Relaxed structures: Sr2ZrTiO6

The Zr and Ti atoms of Sr2ZrTiO6 were arranged in different patterns on the sites that they share. All patterns used one cell of 20 atoms with 4 of these sites, and the atoms and the lattice relaxed.

Sr2ZrTiO6 (P4/mmm), P4/mmm order with 67% unlike pairs, relaxed in PBEsol (Quantum ESPRESSO):
{"group": "P4/mmm", "cell": {"a": 5.654, "c": 4.034}, "sites": [["O", "1a", 0, 0, 0], ["O", "1c", 0.5, 0.5, 0], ["O", "4k", 0.258, 0.258, 0.5], ["Sr", "2f", 0, 0.5, 0], ["Ti", "1d", 0.5, 0.5, 0.5], ["Zr", "1b", 0, 0, 0.5]]}

Sr2ZrTiO6 (P4/mmm), P4/mmm order with 33% unlike pairs, relaxed in PBEsol (Quantum ESPRESSO):
{"group": "P4/mmm", "cell": {"a": 4.028, "c": 7.988}, "sites": [["O", "2e", 0, 0.5, 0.5], ["O", "2f", 0, 0.5, 0], ["O", "2h", 0.5, 0.5, 0.2618], ["Sr", "2g", 0, 0, 0.2641], ["Ti", "1d", 0.5, 0.5, 0.5], ["Zr", "1c", 0.5, 0.5, 0]]}
